Crystal record: LuYMg6 (P4/mmm)

LuYMg6 was derived from LuYIn6 (P4/mmm; itself made from LuIn3 by substitution) by replacing In by Mg.

We optimised the atoms and lattice with plane-wave r2SCAN in VASP, keeping the symmetry. We then ran LDA (GPAW) on the result. For comparison we relaxed it with PBEsol (VASP) and the machine-learned potential PET-OMAD-S.

Computing times, on virtual CPUs of a shared Intel Xeon server
Method | k-points | One run
r2SCAN (VASP) | 9×9×4 | not given
PBEsol (VASP) | 9×9×4 | not given
LDA (GPAW) | 9×9×4 | 2.7 min on 4 CPUs
LAK (VASP) | 9×9×4 | not given
PET-OMAD-S | n/a | under 1 s on 1 CPU
One run is the wall time to compute the 8-atom cell from scratch, at fixed geometry with those k-points, plus any analysis of its bands, orbitals and charges, which differs between methods.

The density of states is a broadened average over interpolated bands, and can be 20% or more from the value at the Fermi level itself.

Property | Method and value
Formation energy (eV/atom) | r2SCAN gives −0.049, PBEsol gives −0.039, PET-OMAD-S gives −0.024
Volume per atom (Å³) | r2SCAN gives 24.73, PBEsol gives 24.28, PET-OMAD-S gives 24.33
Bulk modulus (GPa) | PET-OMAD-S gives 41
Density of states at E_F (states/eV per atom) | r2SCAN gives 0.80, PBEsol gives 0.87, LDA gives 0.90

It has no band gap in r2SCAN, and the states at the Fermi level are mainly Y d and Lu d.

At 0 K, PET-OMAD-S finds it unstable, with imaginary vibration in a supercell of 32 atoms (down to 50i cm⁻¹).

The crystal is tetragonal (P4/mmm). Its primitive cell in extended XYZ format, in Å:
8
Lattice="4.625 0 0 0 4.625 0 0 0 9.2476" pbc="T T T"
Y 0 0 4.624
Mg 2.313 0 2.281
Mg 0 2.313 2.281
Mg 2.313 2.313 0
Mg 2.313 0 6.967
Mg 0 2.313 6.967
Mg 2.313 2.313 4.624
Lu 0 0 0